Relaxed structures: Ga

Films of Ga with (010) faces were cut to different thicknesses. Each has the bulk's composition, and bare surfaces. The in-plane lattice was held at the bulk's, and all atoms relaxed.

The (010) surface of Ga (Cmce), 7.6 Å film, relaxed in PBEsol (GPAW):
8
Lattice="4.5118 0 0 0 4.4973 0 0 0 18.2631" pbc="T T F"
Ga 4.126 0 6.351
Ga 2.642 2.249 6.351
Ga 1.848 0 7.918
Ga 0.408 2.249 7.918
Ga 2.664 0 10.346
Ga 4.104 2.249 10.346
Ga 0.386 0 11.912
Ga 1.87 2.249 11.912

The (010) surface of Ga (Cmce), 11.5 Å film, relaxed in PBEsol (GPAW):
12
Lattice="4.5118 0 0 0 4.4973 0 0 0 22.0857" pbc="T T F"
Ga 4.129 0 6.286
Ga 2.639 2.249 6.286
Ga 1.861 0 7.853
Ga 0.395 2.249 7.853
Ga 2.634 0 10.281
Ga 4.134 2.249 10.281
Ga 0.378 0 11.804
Ga 1.878 2.249 11.804
Ga 4.117 0 14.232
Ga 2.65 2.249 14.232
Ga 1.873 0 15.8
Ga 0.383 2.249 15.8

The (010) surface of Ga (Cmce), 15.3 Å film, relaxed in PBEsol (GPAW):
16
Lattice="4.5118 0 0 0 4.4973 0 0 0 25.9084" pbc="T T F"
Ga 4.144 0 6.188
Ga 2.624 2.249 6.188
Ga 1.874 0 7.82
Ga 0.382 2.249 7.82
Ga 2.628 0 10.243
Ga 4.139 2.249 10.243
Ga 0.361 0 11.742
Ga 1.894 2.249 11.742
Ga 4.15 0 14.166
Ga 2.617 2.249 14.166
Ga 1.883 0 15.665
Ga 0.372 2.249 15.665
Ga 2.638 0 18.088
Ga 4.129 2.249 18.088
Ga 0.368 0 19.72
Ga 1.888 2.249 19.72

The (010) surface of Ga (Cmce), 19.1 Å film, relaxed in PBEsol (GPAW):
20
Lattice="4.5118 0 0 0 4.4973 0 0 0 29.731" pbc="T T F"
Ga 4.136 0 6.134
Ga 2.632 2.249 6.134
Ga 1.877 0 7.763
Ga 0.379 2.249 7.763
Ga 2.609 0 10.196
Ga 4.158 2.249 10.196
Ga 0.35 0 11.715
Ga 1.906 2.249 11.715
Ga 4.159 0 14.134
Ga 2.609 2.249 14.134
Ga 1.903 0 15.597
Ga 0.353 2.249 15.597
Ga 2.606 0 18.016
Ga 4.162 2.249 18.016
Ga 0.354 0 19.535
Ga 1.902 2.249 19.535
Ga 4.133 0 21.968
Ga 2.634 2.249 21.968
Ga 1.88 0 23.597
Ga 0.376 2.249 23.597
